Relaxed structures: PuTe2

One point defect at a time was put into PuTe2: Te vacancy (8-fold site); Te vacancy (5-fold site); Pu vacancy. The perfect cell has 24 atoms. In each cell the atoms and the lattice relaxed.

PuTe2 (P4/nmm), spin-polarized, relaxed in PBEsol:
{"group": "P4/nmm", "origin": 2, "cell": {"a": 4.368, "c": 8.703}, "sites": [["Pu", "2c", 0.25, 0.25, 0.2742], ["Te", "2a", 0.25, 0.75, 0], ["Te", "2c", 0.25, 0.25, 0.6383]]}

PuTe2 (P4/nmm), spin-polarized, relaxed in r2SCAN:
{"group": "P4/nmm", "origin": 2, "cell": {"a": 4.476, "c": 9.084}, "sites": [["Pu", "2c", 0.25, 0.25, 0.277], ["Te", "2a", 0.25, 0.75, 0], ["Te", "2c", 0.25, 0.25, 0.6363]]}

A neutral Te vacancy (8-fold site) in PuTe2 (P4/nmm), 24-atom cell, spin-polarized, relaxed in PBEsol:
{"group": "I-4m2", "cell": {"a": 8.594, "c": 17.449}, "sites": [["Pu", "8i", 0, 0.2505, 0.3685], ["Pu", "8i", 0, 0.2531, 0.8586], ["Te", "2b", 0, 0, 0.5], ["Te", "4f", 0, 0.5, 0.5013], ["Te", "8g", 0.2229, 0.2229, 0], ["Te", "8i", 0, 0.2476, 0.6789], ["Te", "8i", 0, 0.2483, 0.183]]}

A neutral Te vacancy (5-fold site) in PuTe2 (P4/nmm), 24-atom cell, spin-polarized, relaxed in PBEsol:
{"group": "I4mm", "cell": {"a": 8.8, "c": 17.243}, "sites": [["Pu", "2a", 0, 0, 0.1326], ["Pu", "2a", 0, 0, 0.6362], ["Pu", "4b", 0, 0.5, 0.1372], ["Pu", "8c", 0.2389, 0.2389, 0.8644], ["Te", "2a", 0, 0, 0.818], ["Te", "4b", 0, 0.5, 0.32], ["Te", "8c", 0.2452, 0.2452, 0.1829], ["Te", "8d", 0, 0.247, 0.4964], ["Te", "8d", 0, 0.2506, 0.0013]]}

A neutral Pu vacancy in PuTe2 (P4/nmm), 24-atom cell, spin-polarized, relaxed in PBEsol:
{"group": "I4mm", "cell": {"a": 8.668, "c": 17.378}, "sites": [["Pu", "2a", 0, 0, 0.6399], ["Pu", "4b", 0, 0.5, 0.1393], ["Pu", "8c", 0.2493, 0.2493, 0.3612], ["Te", "2a", 0, 0, 0.3189], ["Te", "2a", 0, 0, 0.8205], ["Te", "4b", 0, 0.5, 0.3191], ["Te", "8c", 0.2467, 0.2467, 0.6805], ["Te", "8d", 0, 0.247, 0.001], ["Te", "8d", 0, 0.2527, 0.499]]}
